Computed properties of SrCaCo4N4 (I422)

SrCaCo4N4 was built from SrCo2N2 (I4/mcm) by replacing 50% of the Sr by Ca in an ordered pattern.

Our DFT code relaxed the cell in r2SCAN, with our DFT code's soft PAW datasets, plane waves to 500 eV, Gaussian smearing of 0.02 eV. A copy was also relaxed with PBEsol (our DFT code) and the machine-learned potential PET-OMat-S.

Computing times, on virtual CPUs of a shared Intel Xeon server
Method | k-points | One run
r2SCAN (our DFT code) | 6×6×6 | 80 s on 1 CPU
r2SCAN (VASP) | 6×6×6 | not given
PBEsol (our DFT code) | 6×6×6 | 68 s on 1 CPU
r2SCAN+rVV10 (our DFT code) | 6×6×6 | 51 s on 1 CPU
HSE06 (our DFT code) | 3×3×3 | 78 s on 1 CPU
HSEsol (our DFT code) | 3×3×3 | 77 s on 1 CPU
PET-OMat-S | n/a | under 1 s on 1 CPU
PBEsol+DMFT (w2dynamics) | 8×8×8 | not given
One run is the wall time to compute the 10-atom cell from scratch, at fixed geometry with those k-points, plus any analysis of its bands, orbitals and charges, which differs between methods. Semilocal runs correct the energies, forces and stresses of HSE06 (our DFT code) and HSEsol (our DFT code) for a coarse k-mesh, and a single run's time leaves them out. DMFT's k-points and times are for primitive cells, which can have fewer atoms, and one run covers its bands and all the iterations of its loop.

A machine-learned potential finds that this structure, once disturbed, distorts and gains at least 19 meV per atom. The properties listed below are for a state with no moment on Co.

The crystal is tetragonal (I422). Its primitive cell in JSON:
{"lattice_angstrom": [[-2.993, 2.993, 4.0107], [2.993, -2.993, 4.0107], [2.993, 2.993, -4.0107]], "species": ["N", "N", "N", "N", "Co", "Co", "Co", "Co", "Ca", "Sr"], "fractional": [[0.336, 0.836, 0.1721], [0.664, 0.164, 0.8279], [0.836, 0.664, 0.5], [0.164, 0.336, 0.5], [0.1328, 0.6328, 0.7657], [0.8672, 0.3672, 0.2343], [0.6328, 0.8672, 0.5], [0.3672, 0.1328, 0.5], [0.75, 0.75, 0.0], [0.25, 0.25, 0.0]]}

Property | Method and value
Formation energy (eV/atom) | r2SCAN gives −0.329, PBEsol gives −0.430, PET-OMat-S gives −0.379
Volume per atom (Å³) | r2SCAN gives 14.37, PBEsol gives 14.16, PET-OMat-S gives 14.91

It has no band gap in r2SCAN. The hybrid HSE06 in our DFT code disagrees on the formation energy, giving 0.020 eV/atom. Local-orbital WC in the program SIESTA disagrees on the formation energy, giving −0.572 eV/atom. Dynamical mean-field theory (PBEsol+DMFT in w2dynamics; U = 8.1 eV and J = 0.88 eV on Co d; a static U of 6 eV on N p) describes the paramagnet at 600 K. Such results depend on U and J, and some true Mott insulators stay metals. The paramagnet is a Fermi liquid. It has a mass enhancement of 1.4 and no large unscreened d moment.

At 0 K, r2SCAN finds it unstable against strain.